Relaxed structures: NaLiBa2Pd2H6

In NaLiBa2Pd2H6, every Ba atom was replaced by Be or Mg. Each began in the structure of NaLiBa2Pd2H6, and the atoms and the lattice relaxed within its symmetry.

NaLiBa2Pd2H6 (P-3m1), relaxed in PBE (Quantum ESPRESSO):
{"group": "P-3m1", "cell": {"a": 5.97, "c": 6.024}, "sites": [["Ba", "2d", "1/3", "2/3", 0.7442], ["H", "6i", 0.1639, 0.3278, 0.2707], ["Li", "1b", 0, 0, 0.5], ["Na", "1a", 0, 0, 0], ["Pd", "2d", "1/3", "2/3", 0.2512]]}
